Relaxed structures: Ca3V2O8

In Ca3V2O8, a fraction x of the V atoms was replaced by Nb. Every composition used one cell of 13 atoms with 2 of these sites, and the atoms and the lattice relaxed.

Ca3NbVO8 (Cm), unstable to distortion according to a learned potential, relaxed in r2SCAN (VASP):
{"group": "Cm", "cell": {"a": 10.288, "b": 5.687, "c": 6.778, "beta": 113.99}, "sites": [["Ca", "2a", 0.1627, 0, 0.5728], ["Ca", "2a", 0.3349, 0.5, 0.4311], ["Ca", "2a", 0.4921, 0.5, 0.9996], ["Nb", "2a", 0.3866, 0, 0.1996], ["O", "2a", 0.1947, 0.5, 0.0716], ["O", "2a", 0.2403, 0.5, 0.6928], ["O", "2a", 0.2411, 0, 0.2969], ["O", "2a", 0.325, 0, 0.9091], ["O", "4b", 0.0138, 0.2439, 0.7184], ["O", "4b", 0.4914, 0.2718, 0.2952], ["V", "2a", 0.1123, 0.5, 0.7993]]}

Ca3NbVO8 (Cm), unstable to distortion according to a learned potential, relaxed in PBEsol (VASP):
{"group": "Cm", "cell": {"a": 10.269, "b": 5.661, "c": 6.72, "beta": 113.88}, "sites": [["Ca", "2a", 0.1616, 0, 0.5723], ["Ca", "2a", 0.3364, 0.5, 0.4323], ["Ca", "2a", 0.4912, 0.5, 0.9995], ["Nb", "2a", 0.3851, 0, 0.1986], ["O", "2a", 0.1965, 0.5, 0.0738], ["O", "2a", 0.2388, 0, 0.2954], ["O", "2a", 0.2413, 0.5, 0.6919], ["O", "2a", 0.3257, 0, 0.9063], ["O", "4b", 0.0148, 0.2426, 0.7195], ["O", "4b", 0.4903, 0.2726, 0.2955], ["V", "2a", 0.1134, 0.5, 0.7999]]}

Ca3Nb2O8 (C2/m), unstable to distortion according to a learned potential, relaxed in r2SCAN (VASP):
{"group": "C2/m", "cell": {"a": 10.42, "b": 5.919, "c": 6.708, "beta": 113.21}, "sites": [["Ca", "2a", 0, 0, 0], ["Ca", "4i", 0.1581, 0, 0.5615], ["Nb", "4i", 0.1104, 0.5, 0.8061], ["O", "4i", 0.1785, 0.5, 0.1], ["O", "4i", 0.2448, 0, 0.2908], ["O", "8j", 0.0133, 0.2298, 0.7138]]}

Ca3Nb2O8 (C2/m), unstable to distortion according to a learned potential, relaxed in PBEsol (VASP):
{"group": "C2/m", "cell": {"a": 10.35, "b": 5.904, "c": 6.643, "beta": 112.95}, "sites": [["Ca", "2a", 0, 0, 0], ["Ca", "4i", 0.1576, 0, 0.5614], ["Nb", "4i", 0.11, 0.5, 0.807], ["O", "4i", 0.1766, 0.5, 0.103], ["O", "4i", 0.2435, 0, 0.2886], ["O", "8j", 0.0135, 0.2284, 0.7135]]}
